Crystal record: BaWF6 (P312)

BaWF6 was derived from SrMoF6 (P312) by replacing Mo by W, then replacing Sr by Ba.

Our DFT code relaxed the cell in r2SCAN, with our DFT code's soft PAW datasets, plane waves to 500 eV, Gaussian smearing of 0.1 eV. A copy was also relaxed with PBEsol (our DFT code) and the machine-learned potential PET-MAD-S 1.6.

Computing times, on virtual CPUs of a shared AMD EPYC server
Method | k-points | One run
r2SCAN (our DFT code) | 8×8×7 | 78 s on 1 CPU
PBEsol (our DFT code) | 8×8×7 | 62 s on 1 CPU
r2SCAN+SOC (our DFT code) | 8×8×7 | 2.5 min on 1 CPU
SCAN+rVV10 (VASP) | 8×8×7 | not given
HSE06 (VASP) | 5×5×4 | not given
PET-MAD-S 1.6 | n/a | under 1 s on 1 CPU
One run is the wall time to compute the 8-atom cell from scratch, at fixed geometry with those k-points, plus any analysis of its bands, orbitals and charges, which differs between methods.

The crystal is trigonal (P312). Its primitive cell in JSON:
{"lattice_angstrom": [[0.0, -4.8962, 2.8268], [0.0, 4.8962, 2.8268], [-5.5712, 0.0, 0.0]], "species": ["F", "F", "F", "F", "F", "F", "Ba", "W"], "fractional": [[0.0568, 0.3887, 0.2866], [0.6113, 0.6682, 0.2866], [0.3318, 0.9432, 0.2866], [0.6113, 0.9432, 0.7134], [0.3318, 0.3887, 0.7134], [0.0568, 0.6682, 0.7134], [0.0, 0.0, 0.0], [0.3333, 0.6667, 0.5]]}

At 0 K, r2SCAN finds it unstable, with imaginary vibration at the zone centre (down to 29i cm⁻¹), though PBEsol finds no imaginary vibration at the zone centre.

Method | Formation energy (eV/atom) | Volume per atom (Å³) | Bulk modulus (GPa) | Shear modulus (GPa)
r2SCAN | −3.048 | 19.28 | n/a | n/a
PBEsol | −2.840 | 19.33 | 23 | 7
PET-MAD-S 1.6 | −3.107 | 19.12 | n/a | n/a

It has no band gap in r2SCAN. The hybrid HISS in our DFT code has no result, as its electronic state failed the program's own checks. The hybrid HSE06 in our DFT code has no result, as its electronic state failed the program's own checks.